Relaxed structures: TaNbW2O8

A uniaxial stress strained TaNbW2O8 along [001]. Positive strain is tensile. Indices refer to the conventional cell of the ordered crystal (Pm). The atoms and the rest of the lattice relaxed, so that the only stress is the imposed one.

TaNbW2O8 (Pm), unstable to distortion according to a learned potential, relaxed in PBEsol:
{"group": "Pm", "cell": {"a": 4.951, "b": 2.762, "c": 9.918, "beta": 90.05}, "sites": [["Nb", "1b", 0.5009, 0.5, 0.2519], ["O", "1a", 0.279, 0, 0.6426], ["O", "1a", 0.284, 0, 0.1412], ["O", "1a", 0.714, 0, 0.8552], ["O", "1a", 0.7213, 0, 0.3616], ["O", "1b", 0.2143, 0.5, 0.3962], ["O", "1b", 0.2162, 0.5, 0.8883], ["O", "1b", 0.7783, 0.5, 0.6083], ["O", "1b", 0.7862, 0.5, 0.1054], ["Ta", "1a", 0.0036, 0, 0.9997], ["W", "1a", 0.0001, 0, 0.5014], ["W", "1b", 0.5021, 0.5, 0.7482]]}

TaNbW2O8 (Pm), +1% uniaxial strain along [001], relaxed in r2SCAN:
{"group": "Pm", "cell": {"a": 4.929, "b": 2.765, "c": 10.038, "beta": 90.06}, "sites": [["Nb", "1b", 0.5009, 0.5, 0.2518], ["O", "1a", 0.2749, 0, 0.6434], ["O", "1a", 0.2794, 0, 0.1423], ["O", "1a", 0.7189, 0, 0.8546], ["O", "1a", 0.724, 0, 0.3606], ["O", "1b", 0.2176, 0.5, 0.3964], ["O", "1b", 0.221, 0.5, 0.8898], ["O", "1b", 0.774, 0.5, 0.6077], ["O", "1b", 0.7823, 0.5, 0.1042], ["Ta", "1a", 0.0035, 0, 0.9996], ["W", "1a", 0.0007, 0, 0.5014], ["W", "1b", 0.5029, 0.5, 0.7481]]}

TaNbW2O8 (Pm), +1% uniaxial strain along [001], relaxed in PBEsol:
{"group": "Pm", "cell": {"a": 4.915, "b": 2.759, "c": 10.017, "beta": 90.05}, "sites": [["Nb", "1b", 0.501, 0.5, 0.2519], ["O", "1a", 0.2768, 0, 0.6437], ["O", "1a", 0.2806, 0, 0.1425], ["O", "1a", 0.717, 0, 0.8538], ["O", "1a", 0.7234, 0, 0.3608], ["O", "1b", 0.2169, 0.5, 0.3976], ["O", "1b", 0.2193, 0.5, 0.8896], ["O", "1b", 0.7769, 0.5, 0.6075], ["O", "1b", 0.7821, 0.5, 0.1035], ["Ta", "1a", 0.0036, 0, 0.9997], ["W", "1a", 0.0001, 0, 0.5014], ["W", "1b", 0.5023, 0.5, 0.7481]]}

TaNbW2O8 (Pm), +2% uniaxial strain along [001], relaxed in r2SCAN:
{"group": "Pm", "cell": {"a": 4.893, "b": 2.762, "c": 10.138, "beta": 90.08}, "sites": [["Nb", "1b", 0.5009, 0.5, 0.2518], ["O", "1a", 0.2721, 0, 0.6445], ["O", "1a", 0.2764, 0, 0.1435], ["O", "1a", 0.7217, 0, 0.8533], ["O", "1a", 0.727, 0, 0.3595], ["O", "1b", 0.2202, 0.5, 0.3976], ["O", "1b", 0.2245, 0.5, 0.8913], ["O", "1b", 0.7717, 0.5, 0.6068], ["O", "1b", 0.7782, 0.5, 0.1024], ["Ta", "1a", 0.0036, 0, 0.9996], ["W", "1a", 0.0007, 0, 0.5014], ["W", "1b", 0.5029, 0.5, 0.7481]]}

TaNbW2O8 (Pm), +2% uniaxial strain along [001], relaxed in PBEsol:
{"group": "Pm", "cell": {"a": 4.881, "b": 2.755, "c": 10.116, "beta": 90.06}, "sites": [["Nb", "1b", 0.501, 0.5, 0.2518], ["O", "1a", 0.2746, 0, 0.6445], ["O", "1a", 0.2771, 0, 0.144], ["O", "1a", 0.7201, 0, 0.8525], ["O", "1a", 0.7261, 0, 0.3596], ["O", "1b", 0.2195, 0.5, 0.3987], ["O", "1b", 0.2225, 0.5, 0.8909], ["O", "1b", 0.7743, 0.5, 0.6066], ["O", "1b", 0.7787, 0.5, 0.1021], ["Ta", "1a", 0.0037, 0, 0.9998], ["W", "1a", 0.0001, 0, 0.5013], ["W", "1b", 0.5023, 0.5, 0.7482]]}

TaNbW2O8 (Pm), +3% uniaxial strain along [001], relaxed in r2SCAN:
{"group": "Pm", "cell": {"a": 4.859, "b": 2.759, "c": 10.237, "beta": 90.08}, "sites": [["Nb", "1b", 0.5011, 0.5, 0.2518], ["O", "1a", 0.2697, 0, 0.6454], ["O", "1a", 0.2737, 0, 0.1446], ["O", "1a", 0.7242, 0, 0.8522], ["O", "1a", 0.7294, 0, 0.3586], ["O", "1b", 0.2226, 0.5, 0.3987], ["O", "1b", 0.2274, 0.5, 0.8925], ["O", "1b", 0.7695, 0.5, 0.6062], ["O", "1b", 0.7751, 0.5, 0.101], ["Ta", "1a", 0.0038, 0, 0.9996], ["W", "1a", 0.0006, 0, 0.5014], ["W", "1b", 0.5029, 0.5, 0.7481]]}

TaNbW2O8 (Pm), +3% uniaxial strain along [001], relaxed in PBEsol:
{"group": "Pm", "cell": {"a": 4.845, "b": 2.752, "c": 10.215, "beta": 90.06}, "sites": [["Nb", "1b", 0.5011, 0.5, 0.2518], ["O", "1a", 0.2724, 0, 0.6453], ["O", "1a", 0.2745, 0, 0.1452], ["O", "1a", 0.7226, 0, 0.8513], ["O", "1a", 0.7282, 0, 0.3588], ["O", "1b", 0.2219, 0.5, 0.3997], ["O", "1b", 0.2254, 0.5, 0.892], ["O", "1b", 0.7723, 0.5, 0.6059], ["O", "1b", 0.7754, 0.5, 0.1008], ["Ta", "1a", 0.0039, 0, 0.9999], ["W", "1a", 0, 0, 0.5013], ["W", "1b", 0.5023, 0.5, 0.7481]]}

TaNbW2O8 (Pm), +3% uniaxial strain along [001], other dimensions held, relaxed in r2SCAN:
{"group": "Pm", "cell": {"a": 4.964, "b": 2.768, "c": 10.237, "beta": 90.06}, "sites": [["Nb", "1b", 0.501, 0.5, 0.252], ["O", "1a", 0.2739, 0, 0.6433], ["O", "1a", 0.2802, 0, 0.1418], ["O", "1a", 0.7184, 0, 0.8542], ["O", "1a", 0.7241, 0, 0.3611], ["O", "1b", 0.2167, 0.5, 0.3969], ["O", "1b", 0.2212, 0.5, 0.8899], ["O", "1b", 0.773, 0.5, 0.6082], ["O", "1b", 0.7838, 0.5, 0.1035], ["Ta", "1a", 0.0047, 0, 0.9996], ["W", "1a", 0.0001, 0, 0.5016], ["W", "1b", 0.503, 0.5, 0.7479]]}

TaNbW2O8 (Pm), +3% uniaxial strain along [001], other dimensions held, relaxed in PBEsol:
{"group": "Pm", "cell": {"a": 4.951, "b": 2.762, "c": 10.215, "beta": 90.04}, "sites": [["Nb", "1b", 0.5011, 0.5, 0.252], ["O", "1a", 0.2759, 0, 0.6435], ["O", "1a", 0.2809, 0, 0.1424], ["O", "1a", 0.7167, 0, 0.8533], ["O", "1a", 0.7237, 0, 0.3611], ["O", "1b", 0.216, 0.5, 0.3979], ["O", "1b", 0.2199, 0.5, 0.8897], ["O", "1b", 0.7752, 0.5, 0.6076], ["O", "1b", 0.7837, 0.5, 0.1033], ["Ta", "1a", 0.0049, 0, 0.9999], ["W", "1a", 0.9996, 0, 0.5014], ["W", "1b", 0.5024, 0.5, 0.748]]}
